Relaxed structures: W4MoS10

Sheets with different numbers of layers were taken from layered W4MoS10, stacked as in the bulk. Each sheet stands free in vacuum, and its atoms and in-plane lattice relaxed.

A sheet of W4MoS10 (Cm), 1 layer, relaxed in PBE+D3(BJ):
15
Lattice="13.7688 0.0001 0 -0.3623 3.1376 0 0 0 16.1455" pbc="T T F"
S 3.627 0.419 6.501
S 9.056 1.046 6.497
S 0.724 1.673 6.497
S 6.162 2.301 6.5
S 11.593 2.928 6.495
W 13.767 0 8.072
Mo 5.442 0.628 8.072
W 10.869 1.255 8.072
W 2.538 1.883 8.072
W 7.966 2.509 8.072
S 3.627 0.419 9.644
S 9.056 1.046 9.647
S 0.724 1.673 9.647
S 6.162 2.301 9.644
S 11.593 2.928 9.649

A sheet of W4MoS10 (Cm), 2 layers, relaxed in PBE+D3(BJ):
30
Lattice="13.7649 0 0 -0.3622 3.1368 0 0 0 22.1772" pbc="T T F"
S 3.626 0.419 6.491
S 9.051 1.045 6.487
S 0.723 1.673 6.486
S 6.159 2.3 6.491
S 11.589 2.927 6.484
Mo 5.44 0.628 8.063
W 10.865 1.254 8.061
W 2.536 1.882 8.061
W 7.962 2.509 8.062
W 13.4 3.136 8.061
S 3.624 0.418 9.631
S 9.053 1.045 9.634
S 0.723 1.673 9.634
S 6.159 2.3 9.633
S 11.589 2.927 9.634
S 5.435 0.628 12.544
S 10.864 1.254 12.542
S 2.537 1.882 12.545
S 7.966 2.509 12.542
S 13.4 3.136 12.543
W 1.811 0.209 14.113
W 7.237 0.836 14.113
W 12.675 1.463 14.115
Mo 4.353 2.092 14.112
W 9.778 2.718 14.115
S 13.763 0 15.69
S 5.434 0.627 15.685
S 10.864 1.254 15.692
S 2.538 1.882 15.685
S 7.964 2.509 15.689
